Computed properties of C2H14F4O5TeZr (P-1)

C2H14F4O5TeZr was built from C2H14F4O5SZr (P-1) by replacing S by Te.

How was it computed?
The geometry is from rVV10 (our DFT code, 420 eV cutoff) under symmetry constraints. Values from the hybrid HSE06+D3(BJ) (our DFT code) follow a separate relaxation.

Computing times, on virtual CPUs of a shared AMD EPYC server
Method | k-points | One run
rVV10 (our DFT code) | 3×3×3 | 55 s on 2 CPUs
r2SCAN+D3(BJ) (VASP) | 3×3×3 | not given
SCAN+rVV10 (VASP) | 3×3×3 | not given
DD-RSH-CAM (our DFT code) | 2×2×2 | 2.7 min on 2 CPUs
HSE06+D3(BJ) (our DFT code) | 2×2×2 | 78 s on 2 CPUs
HSE06+D3(BJ) (VASP) | 2×2×2 | not given
One run is the wall time to compute the 54-atom cell from scratch, at fixed geometry with those k-points, plus any analysis of its bands, orbitals and charges, which differs between methods. One run of DD-RSH-CAM (our DFT code) leaves out the run for its permittivity. Semilocal runs correct the energies, forces and stresses of HSE06+D3(BJ) (our DFT code) and HSE06+D3(BJ) (VASP) for a coarse k-mesh, and a single run's time leaves them out.

Spin-orbit coupling is left out of the properties listed below, though the crystal holds Te. The formation energy's elemental references include diamond-cubic C. HSE06+D3(BJ) (our DFT code): In tests on layered crystals, this functional made a layer's own lattice about 1% too small, and put the layers about 3% too close. The HSE06+D3(BJ) k-mesh is coarse, which can put its gap about 0.05 eV off.

What does the calculation predict?
Method | Band gap (eV) | Formation energy (eV/atom) | Volume per atom (Å³) | Bulk modulus (GPa)
rVV10 | 4.11 | −1.292 | 9.99 | 22
HSE06+D3(BJ) | 5.73 | −1.295 | 9.91 | n/a

In rVV10 the gap is nearly direct. The hybrid DD-RSH-CAM in our DFT code disagrees on the band gap, giving 7.79 eV.

What is known of its stability?
At 0 K, rVV10 finds no imaginary vibration at the zone centre.

Where are the atoms?
The crystal is triclinic (P-1). Its primitive cell in extended XYZ format, in Å:
54
Lattice="7.2998 -0.0158 0.0209 -2.6473 8.0699 -0.0419 -1.4258 -2.3302 9.1661" pbc="T T T"
H 2.536 5.399 2.991
H 0.691 0.325 6.154
H 3.284 4.928 1.412
H -0.057 0.796 7.733
H 3.605 6.56 2.12
H -0.378 -0.836 7.025
H -0.997 4.922 0.98
H 4.224 0.802 8.165
H 0.508 3.924 0.882
H 2.718 1.8 8.263
H 0.01 4.633 2.46
H 3.217 1.091 6.686
H 3.807 1.132 4.291
H -0.58 4.592 4.854
H 2.73 2.263 4.654
H 0.497 3.461 4.491
H 6.104 1.838 1.891
H -2.877 3.886 7.254
H 6.58 0.84 0.707
H -3.354 4.884 8.438
H 4.343 4.477 4.767
H -1.116 1.247 4.378
H -2.232 5.708 4.029
H 5.459 0.016 5.116
H 3.951 2.673 2.066
H -0.725 3.051 7.079
H 4.976 3.593 2.851
H -1.749 2.131 6.294
C 2.88 5.75 2.013
C 0.347 -0.026 7.133
C 0.009 4.767 1.373
C 3.218 0.957 7.772
O 3.246 -0.453 2.526
O -0.019 6.177 6.619
O 2.833 1.363 4.237
O 0.394 4.361 4.908
O -0.495 1.185 1.594
O 3.722 4.539 7.551
O -2.159 4.737 4.22
O 5.386 0.987 4.925
O 4.895 2.949 2.099
O -1.669 2.775 7.046
F 2.269 2.297 1.531
F 0.957 3.427 7.614
F 0.402 1.999 3.835
F 2.824 3.725 5.311
F -1.326 7.715 0.718
F 4.552 -1.991 8.427
F 0.526 -0.745 3.627
F 2.701 6.469 5.518
Te 1.167 6.53 1
Te 2.06 -0.806 8.145
Zr 1.481 0.695 2.578
Zr 1.746 5.029 6.567